Relaxed structures: Ca2SnO4

In Ca2SnO4, one Sn atom in 4 was replaced by Cd or Au. All runs used one cell of 28 atoms, in which the atoms and the lattice relaxed.

Ca2SnO4 (Pbam), relaxed in r2SCAN+D3(BJ)-ATM:
{"group": "Pbam", "cell": {"a": 5.73, "b": 9.678, "c": 3.259}, "sites": [["Ca", "4g", 0.0704, 0.3185, 0], ["O", "4g", 0.2278, 0.0484, 0], ["O", "4h", 0.1357, 0.8068, 0.5], ["Sn", "2b", 0, 0, 0.5]]}

Cd substituting for Sn in Ca2SnO4 (Pbam), 1 in 4, spin-polarized, relaxed in r2SCAN:
{"group": "C2/m", "cell": {"a": 11.556, "b": 6.595, "c": 9.662, "beta": 90.22}, "sites": [["Ca", "8j", 0.0367, 0.2497, 0.6822], ["Ca", "8j", 0.2119, 0.2495, 0.1834], ["Cd", "2b", 0, 0.5, 0], ["O", "4i", 0.0666, 0, 0.1952], ["O", "4i", 0.071, 0.5, 0.2031], ["O", "4i", 0.1827, 0, 0.6928], ["O", "4i", 0.1828, 0.5, 0.6938], ["O", "8j", 0.1172, 0.2351, 0.9506], ["O", "8j", 0.137, 0.2498, 0.4516], ["Sn", "2a", 0, 0, 0], ["Sn", "4i", 0.2496, 0.5, 0.5002]]}

Cd substituting for Sn in Ca2SnO4 (Pbam), 1 in 4, spin-polarized, relaxed in PBEsol (doubtful):
{"group": "C2/m", "cell": {"a": 11.526, "b": 6.587, "c": 9.583, "beta": 90.54}, "sites": [["Ca", "8j", 0.0374, 0.2492, 0.6834], ["Ca", "8j", 0.2117, 0.2493, 0.1816], ["Cd", "2b", 0, 0.5, 0], ["O", "4i", 0.0673, 0, 0.198], ["O", "4i", 0.0705, 0.5, 0.2015], ["O", "4i", 0.1824, 0.5, 0.6962], ["O", "4i", 0.1828, 0, 0.6938], ["O", "8j", 0.1179, 0.2344, 0.9501], ["O", "8j", 0.1359, 0.2508, 0.4508], ["Sn", "2a", 0, 0, 0], ["Sn", "4i", 0.2497, 0.5, 0.501]]}

Cd substituting for Sn in Ca2SnO4 (Pbam), 1 in 4, spin-polarized, relaxed in r2SCAN+D3(BJ)-ATM:
{"group": "C2/m", "cell": {"a": 11.526, "b": 6.578, "c": 9.627, "beta": 90.22}, "sites": [["Ca", "8j", 0.0367, 0.2498, 0.6821], ["Ca", "8j", 0.2119, 0.2495, 0.1831], ["Cd", "2b", 0, 0.5, 0], ["O", "4i", 0.0667, 0, 0.1956], ["O", "4i", 0.0711, 0.5, 0.2035], ["O", "4i", 0.1827, 0, 0.6932], ["O", "4i", 0.1827, 0.5, 0.6942], ["O", "8j", 0.1173, 0.2354, 0.9505], ["O", "8j", 0.1368, 0.2498, 0.4516], ["Sn", "2a", 0, 0, 0], ["Sn", "4i", 0.2496, 0.5, 0.5002]]}

Cd substituting for Sn in Ca2SnO4 (Pbam), 1 in 4, spin-polarized, relaxed in r2SCANh:
{"group": "C2/m", "cell": {"a": 11.527, "b": 6.573, "c": 9.655, "beta": 90.22}, "sites": [["Ca", "8j", 0.0366, 0.2496, 0.6819], ["Ca", "8j", 0.212, 0.2496, 0.1837], ["Cd", "2b", 0, 0.5, 0], ["O", "4i", 0.0663, 0, 0.1945], ["O", "4i", 0.0707, 0.5, 0.2026], ["O", "4i", 0.1829, 0, 0.6922], ["O", "4i", 0.1829, 0.5, 0.6932], ["O", "8j", 0.117, 0.2353, 0.9511], ["O", "8j", 0.1373, 0.2497, 0.4517], ["Sn", "2a", 0, 0, 0], ["Sn", "4i", 0.2496, 0.5, 0.5001]]}

Cd substituting for Sn in Ca2SnO4 (Pbam), 1 in 4, spin-polarized, relaxed in HSE06:
{"group": "C2/m", "cell": {"a": 11.541, "b": 6.582, "c": 9.704, "beta": 90.21}, "sites": [["Ca", "8j", 0.0366, 0.2496, 0.6816], ["Ca", "8j", 0.2118, 0.2497, 0.1841], ["Cd", "2b", 0, 0.5, 0], ["O", "4i", 0.0659, 0, 0.1941], ["O", "4i", 0.0703, 0.5, 0.2022], ["O", "4i", 0.1831, 0, 0.6915], ["O", "4i", 0.1831, 0.5, 0.6926], ["O", "8j", 0.1173, 0.2348, 0.9521], ["O", "8j", 0.1373, 0.2497, 0.4523], ["Sn", "2a", 0, 0, 0], ["Sn", "4i", 0.2496, 0.5, 0.5001]]}

Au substituting for Sn in Ca2SnO4 (Pbam), 1 in 4, spin-polarized, relaxed in r2SCAN:
{"group": "P-1", "cell": {"a": 6.579, "b": 6.624, "c": 9.626, "alpha": 90.34, "beta": 90.29, "gamma": 119.46}, "sites": [["Au", "1d", 0.5, 0, 0], ["Ca", "2i", 0.0405, 0.578, 0.819], ["Ca", "2i", 0.2103, 0.9236, 0.3149], ["Ca", "2i", 0.2876, 0.0726, 0.6818], ["Ca", "2i", 0.4607, 0.4251, 0.1826], ["O", "2i", 0.0674, 0.1341, 0.1957], ["O", "2i", 0.1002, 0.7569, 0.0512], ["O", "2i", 0.1135, 0.7264, 0.5488], ["O", "2i", 0.1869, 0.3668, 0.6931], ["O", "2i", 0.3163, 0.6337, 0.3056], ["O", "2i", 0.3661, 0.2181, 0.9528], ["O", "2i", 0.3883, 0.2729, 0.4499], ["O", "2i", 0.4336, 0.8647, 0.806], ["Sn", "1a", 0, 0, 0], ["Sn", "2i", 0.25, 0.4994, 0.4992]]}

Au substituting for Sn in Ca2SnO4 (Pbam), 1 in 4, spin-polarized, relaxed in PBEsol:
{"group": "P-1", "cell": {"a": 6.568, "b": 6.604, "c": 9.575, "alpha": 90.35, "beta": 90.29, "gamma": 119.49}, "sites": [["Au", "1d", 0.5, 0, 0], ["Ca", "2i", 0.041, 0.5786, 0.8193], ["Ca", "2i", 0.2103, 0.923, 0.3146], ["Ca", "2i", 0.2882, 0.0732, 0.6821], ["Ca", "2i", 0.4603, 0.4243, 0.1825], ["O", "2i", 0.0678, 0.1351, 0.1975], ["O", "2i", 0.1027, 0.7568, 0.0513], ["O", "2i", 0.1147, 0.7285, 0.5489], ["O", "2i", 0.1865, 0.3661, 0.695], ["O", "2i", 0.3165, 0.6341, 0.3038], ["O", "2i", 0.3675, 0.2193, 0.9525], ["O", "2i", 0.3874, 0.2708, 0.4497], ["O", "2i", 0.4336, 0.8645, 0.8053], ["Sn", "1a", 0, 0, 0], ["Sn", "2i", 0.2499, 0.4991, 0.4992]]}

Au substituting for Sn in Ca2SnO4 (Pbam), 1 in 4, spin-polarized, relaxed in r2SCAN+D3(BJ)-ATM:
{"group": "P-1", "cell": {"a": 6.563, "b": 6.607, "c": 9.592, "alpha": 90.34, "beta": 90.28, "gamma": 119.48}, "sites": [["Au", "1d", 0.5, 0, 0], ["Ca", "2i", 0.0404, 0.5779, 0.8191], ["Ca", "2i", 0.2104, 0.9237, 0.3152], ["Ca", "2i", 0.2877, 0.0727, 0.6817], ["Ca", "2i", 0.4608, 0.4253, 0.1823], ["O", "2i", 0.0676, 0.1343, 0.1961], ["O", "2i", 0.1007, 0.7569, 0.0512], ["O", "2i", 0.1138, 0.7268, 0.5488], ["O", "2i", 0.1868, 0.3667, 0.6935], ["O", "2i", 0.3164, 0.6338, 0.3052], ["O", "2i", 0.3663, 0.2187, 0.9526], ["O", "2i", 0.388, 0.2724, 0.45], ["O", "2i", 0.4336, 0.8645, 0.8056], ["Sn", "1a", 0, 0, 0], ["Sn", "2i", 0.25, 0.4993, 0.4992]]}

Au substituting for Sn in Ca2SnO4 (Pbam), 1 in 4, spin-polarized, relaxed in r2SCANh:
{"group": "P-1", "cell": {"a": 6.557, "b": 6.605, "c": 9.613, "alpha": 90.35, "beta": 90.28, "gamma": 119.44}, "sites": [["Au", "1d", 0.5, 0, 0], ["Ca", "2i", 0.0402, 0.5775, 0.8191], ["Ca", "2i", 0.2105, 0.924, 0.315], ["Ca", "2i", 0.2874, 0.0722, 0.6817], ["Ca", "2i", 0.461, 0.4256, 0.1825], ["O", "2i", 0.0674, 0.134, 0.1952], ["O", "2i", 0.1012, 0.7579, 0.0509], ["O", "2i", 0.1131, 0.7258, 0.5486], ["O", "2i", 0.1869, 0.3669, 0.6926], ["O", "2i", 0.3163, 0.6336, 0.3061], ["O", "2i", 0.366, 0.2172, 0.953], ["O", "2i", 0.3886, 0.2735, 0.4501], ["O", "2i", 0.4337, 0.865, 0.8069], ["Sn", "1a", 0, 0, 0], ["Sn", "2i", 0.25, 0.4994, 0.4992]]}

Au substituting for Sn in Ca2SnO4 (Pbam), 1 in 4, spin-polarized, relaxed in HSE06:
{"group": "P-1", "cell": {"a": 6.562, "b": 6.609, "c": 9.657, "alpha": 90.35, "beta": 90.28, "gamma": 119.4}, "sites": [["Au", "1d", 0.5, 0, 0], ["Ca", "2i", 0.0403, 0.5775, 0.8193], ["Ca", "2i", 0.2105, 0.924, 0.3148], ["Ca", "2i", 0.2874, 0.072, 0.6816], ["Ca", "2i", 0.4609, 0.4254, 0.1828], ["O", "2i", 0.0672, 0.1336, 0.1947], ["O", "2i", 0.1015, 0.7578, 0.0502], ["O", "2i", 0.1131, 0.726, 0.548], ["O", "2i", 0.1871, 0.3672, 0.6922], ["O", "2i", 0.3161, 0.6332, 0.3067], ["O", "2i", 0.3668, 0.2165, 0.9541], ["O", "2i", 0.3886, 0.2734, 0.4506], ["O", "2i", 0.4339, 0.8659, 0.808], ["Sn", "1a", 0, 0, 0], ["Sn", "2i", 0.25, 0.4994, 0.4993]]}
